Relaxed structures: ZrSnS4

In ZrSnS4, one Zr atom in 4 was replaced by Sc or V. All runs used one cell of 24 atoms, in which the atoms and the lattice relaxed.

ZrSnS4 (P21), relaxed in SG4 (VASP):
{"group": "P2_1", "cell": {"a": 6.281, "b": 6.069, "c": 6.754, "beta": 97.77}, "sites": [["S", "2a", 0.0381, 0.297, 0.1336], ["S", "2a", 0.0871, 0.2137, 0.6498], ["S", "2a", 0.418, 0.7238, 0.1748], ["S", "2a", 0.4596, 0.7368, 0.6999], ["Sn", "2a", 0.2512, 0.4793, 0.4376], ["Zr", "2a", 0.2855, 0.0494, 0.9732]]}

Sc substituting for Zr in ZrSnS4 (P21), 1 in 4, relaxed in r2SCAN (our DFT code):
24
Lattice="5.3155 -0.0001 6.9116 -6.3148 6.0567 -0.0697 -6.3385 -6.081 -0.0508" pbc="T T T"
Zr -8.136 -2.749 0.12
Sc -8.104 3.317 0.143
S -6.22 -4.322 0.901
S -6.218 1.729 0.904
S -3.898 -1.722 1.105
S -3.88 4.344 1.053
S -3.228 -4.702 2.139
S -3.222 1.418 2.117
S -7.211 -1.695 2.307
S -0.867 -1.593 2.35
Sn -5.181 -3.18 2.919
Sn -5.234 2.922 2.912
Sn -8.486 -0.181 3.816
Sn -2.131 -0.096 3.888
S -6.481 1.365 4.405
S -0.136 1.412 4.516
S -4.145 4.443 4.644
S -4.099 -1.642 4.679
S -3.452 1.326 5.69
S 2.879 1.304 5.784
S -1.11 -1.289 5.898
S -1.09 4.797 5.867
Zr -5.519 0.278 6.565
Zr 0.803 0.28 6.701

Sc substituting for Zr in ZrSnS4 (P21), 1 in 4, relaxed in PBEsol (our DFT code):
24
Lattice="5.256 0.0038 6.8095 -6.2543 6.0354 -0.0574 -6.2766 -6.0585 -0.0464" pbc="T T T"
Zr -8.084 -2.753 0.116
Sc -8.059 3.301 0.127
S -6.164 -4.295 0.87
S -6.167 1.74 0.867
S -3.832 4.351 1.115
S -3.849 -1.694 1.153
S -9.434 1.368 1.983
S -3.176 1.437 2.023
S -7.147 -1.715 2.27
S -0.864 -1.605 2.289
Sn -5.129 -3.18 2.908
Sn -5.186 2.9 2.904
Sn -8.414 -0.193 3.749
Sn -2.118 -0.11 3.809
S -6.413 1.323 4.363
S -0.145 1.394 4.473
S -4.081 -1.616 4.687
S -4.129 4.449 4.663
S -3.436 1.347 5.559
S 2.837 1.32 5.642
S -1.101 -1.276 5.842
S -1.08 4.795 5.821
Zr -5.446 0.274 6.505
Zr 0.809 0.278 6.617

Sc substituting for Zr in ZrSnS4 (P21), 1 in 4, relaxed in SG4 (VASP):
24
Lattice="5.2368 0.0046 6.7815 -6.2382 6.0189 -0.0512 -6.2612 -6.0427 -0.0412" pbc="T T T"
Zr -8.07 -2.745 0.121
Sc -8.045 3.295 0.133
S -6.156 -4.289 0.876
S -6.156 1.729 0.874
S -3.83 4.337 1.125
S -3.848 -1.689 1.167
S -9.407 1.367 1.983
S -3.163 1.439 2.018
S -7.119 -1.7 2.261
S -0.848 -1.588 2.274
Sn -5.119 -3.182 2.907
Sn -5.175 2.883 2.904
Sn -8.398 -0.203 3.739
Sn -2.115 -0.119 3.794
S -6.414 1.329 4.36
S -0.161 1.401 4.465
S -4.08 -1.609 4.675
S -4.129 4.443 4.651
S -3.427 1.342 5.53
S 2.831 1.314 5.609
S -1.099 -1.276 5.82
S -1.075 4.777 5.798
Zr -5.433 0.275 6.488
Zr 0.807 0.28 6.594

V substituting for Zr in ZrSnS4 (P21), 1 in 4, spin-polarized, relaxed in r2SCAN (our DFT code):
24
Lattice="5.5443 -0.1973 7.2016 -6.4825 6.0675 -0.3341 -6.1536 -5.7319 -0.2243" pbc="T T T"
Zr -7.961 -2.595 0.141
V -7.94 3.333 0.23
S -3.603 -1.681 0.735
S -6.233 1.803 0.679
S -6.055 -4.205 0.845
S -3.935 4.309 0.787
S -9.398 1.608 1.68
S -3.215 1.42 2.017
S -6.981 -1.441 2.19
S -0.838 -1.695 2.505
Sn -4.859 -2.896 2.689
Sn -5.195 2.961 2.671
Sn -8.359 0.1 3.579
Sn -2.038 0.099 3.958
S -6.368 1.481 4.32
S -4.306 4.58 4.316
S -4.037 -1.341 4.495
S 0.027 1.428 4.584
S -3.27 1.625 5.679
S -0.986 -1.306 5.927
S 3.031 1.247 5.865
S -1.279 4.528 6.056
Zr -5.275 0.357 6.41
Zr 1.003 0.073 6.692

V substituting for Zr in ZrSnS4 (P21), 1 in 4, spin-polarized, relaxed in PBEsol (our DFT code):
24
Lattice="5.2115 -0.0664 6.7064 -6.2095 6.024 -0.1127 -6.2448 -6.0591 0.0324" pbc="T T T"
V -7.853 3.396 0.015
Zr -8.039 -2.687 0.169
S -6.171 1.88 0.688
S -6.159 -4.292 0.909
S -3.645 -1.807 1.042
S -3.821 4.359 1.118
S -9.402 1.292 2.006
S -3.261 1.381 1.988
S -6.987 -1.618 2.248
S -1.115 -1.862 2.289
Sn -5.08 -3.198 2.918
Sn -5.215 2.865 2.857
Sn -8.409 -0.22 3.744
Sn -2.194 -0.092 3.781
S -0.007 1.106 4.238
S -6.382 1.226 4.317
S -4.113 -1.592 4.715
S -4.009 4.303 4.696
S 2.741 1.321 5.548
S -3.389 1.403 5.582
S -1.07 -1.41 5.679
S -1.148 4.695 5.771
Zr 0.781 0.149 6.5
Zr -5.383 0.229 6.472
